Trigonal ZnSnSeTe from first principles

This crystal was modelled from CdSnSeTe (R3m; itself made from PbSnSeTe by substitution) by replacing Cd by Zn.

Method
The geometry is from PBEsol (VASP, 450 eV cutoff) under symmetry constraints. Values from the machine-learned potential SevenNet-l3i5 follow a separate relaxation.

Computing times, on virtual CPUs of a shared server
Method | k-points | One run
PBEsol (VASP) | 10×10×10 | 3.7 min on 1 CPU
SevenNet-l3i5 | n/a | under 1 s on 1 CPU
One run is the wall time to compute the 4-atom cell from scratch, at fixed geometry with those k-points, plus any analysis of its bands, orbitals and charges, which differs between methods.

A machine-learned potential finds that this structure, once disturbed, distorts and gains at least 64 meV per atom.

Structure
Trigonal, R3m (No. 160, hexagonal axes), with a = 4.080 Å, c = 20.240 Å
Se 3a (0, 0, 0.2635)
Zn 3a (0, 0, 0.9903)
Sn 3a (0, 0, 0.5038)
Te 3a (0, 0, 0.7424)

Zn has 3 Se at 2.65 and 3 Te at 2.92 Å; Sn has 3 Se at 3.01 and 3 Te at 3.04 Å.

Properties
Method | Formation energy (eV/atom) | Volume per atom (Å³)
PBEsol | −0.293 | 24.32
SevenNet-l3i5 | −0.333 | 29.22

It has no band gap in PBEsol. Local-orbital PBE in the program CP2K has no result, as its relaxation didn't settle in 14 steps.

Stability
At 0 K, SevenNet-l3i5 finds it unstable against strain.